Relaxed structures: Ag2F

In Ag2F, every F atom was replaced by H, O or Cl. Each began in the structure of Ag2F, and the atoms and the lattice relaxed within its symmetry.

Ag2F (P-3m1), relaxed in r2SCAN+rVV10 (VASP):
{"group": "P-3m1", "cell": {"a": 2.966, "c": 5.725}, "sites": [["Ag", "2d", "1/3", "2/3", 0.6933], ["F", "1a", 0, 0, 0]]}

Ag2H (P-3m1), relaxed in LDA (VASP):
{"group": "P-3m1", "cell": {"a": 2.889, "c": 4.836}, "sites": [["Ag", "2d", "1/3", "2/3", 0.7378], ["H", "1a", 0, 0, 0]]}

Ag2O (P-3m1), relaxed in LDA (VASP):
{"group": "P-3m1", "cell": {"a": 3.039, "c": 4.934}, "sites": [["Ag", "2d", "1/3", "2/3", 0.7086], ["O", "1a", 0, 0, 0]]}

Ag2Cl (P-3m1), unstable to distortion according to a learned potential, relaxed in LDA (VASP):
{"group": "P-3m1", "cell": {"a": 3.193, "c": 5.939}, "sites": [["Ag", "2d", "1/3", "2/3", 0.6708], ["Cl", "1a", 0, 0, 0]]}

Ag2Cl (P-3m1), unstable to distortion according to a learned potential, relaxed in r2SCAN+rVV10 (VASP):
{"group": "P-3m1", "cell": {"a": 3.299, "c": 6.027}, "sites": [["Ag", "2d", "1/3", "2/3", 0.6694], ["Cl", "1a", 0, 0, 0]]}

Ag2O (P-3m1), held on the lattice of Ag2F, relaxed in LDA (VASP):
{"group": "P-3m1", "cell": {"a": 2.889, "c": 5.685}, "sites": [["Ag", "2d", "1/3", "2/3", 0.7146], ["O", "1a", 0, 0, 0]]}
